Orthorhombic Mg2SnSe4 from first principles

This crystal was derived from Mg2SiO4 (Cmc21) by replacing Si by Ge, then replacing Ge by Sn, then replacing O by Se.

Method
VASP relaxed the cell in HSE06, with PBE PAW potentials (Mg, Se, Sn_d), a 520 eV cutoff, Gaussian smearing of 0.02 eV, 25% exact exchange screened at 0.2 1/Å, and energies, forces and stresses corrected to twice the k-points along each axis by r2SCAN's change. That geometry also served for G0W0@HSE06 (VASP).

Computing times, on virtual CPUs of a shared Intel Xeon server
Method | k-points | One run
HSE06 (VASP) | 3×3×1 | 5.3 min on 8 CPUs
r2SCAN (VASP) | 8×8×2 | 4.2 min on 12 CPUs
rSCAN (VASP) | 8×8×2 | 8 min on 8 CPUs
MVS (VASP) | 8×8×2 | 5 min on 6 CPUs
r2SCAN0 (VASP) | 4×4×1 | 6.3 min on 16 CPUs
G0W0@HSE06 (VASP) | 4×4×1 | 3.7 h on 16 CPUs
One run is the wall time to compute the 14-atom cell from scratch, at fixed geometry with those k-points, plus any analysis of its bands, orbitals and charges, which differs between methods. Semilocal runs correct the energies, forces and stresses of HSE06 (VASP) for a coarse k-mesh, and a single run's time leaves them out.

The G0W0@HSE06 k-mesh misses a band edge, which was reached by a step of 0.13 eV along the r2SCAN bands. The HSE06 k-mesh is coarse, which can put its gap about 0.1 eV off.

Properties
Property | HSE06 | G0W0@HSE06
Band gap (eV) | 0.79 | 1.10
Formation energy (eV/atom) | −0.886 | n/a
Volume per atom (Å³) | 23.72 | n/a

Local-orbital LDA in the program SIESTA disagrees on the band gap, giving 0.00 eV. PBEsol in the program GPAW disagrees on the band gap, giving 0.03 eV.

Stability
At 0 K, the machine-learned potential MACE-MPA-0 finds no imaginary vibration in a supercell of 56 atoms.

Structure
The crystal is orthorhombic (Cmc21). Its primitive cell in POSCAR format:
Mg2SnSe4
1.0
1.9473 -6.5051 0
1.9473 6.5051 0
0 0 13.1096
Se Mg Sn
8 4 2
Direct
0.0102 0.9898 0.2408
0.9898 0.0102 0.7408
0.7368 0.2632 0.3487
0.2632 0.7368 0.8487
0.7047 0.2953 0.614
0.2953 0.7047 0.114
0.5468 0.4532 0.9905
0.4532 0.5468 0.4905
0.9307 0.0693 0.0546
0.0693 0.9307 0.5546
0.6572 0.3428 0.1617
0.3428 0.6572 0.6617
0.6319 0.3681 0.8051
0.3681 0.6319 0.3051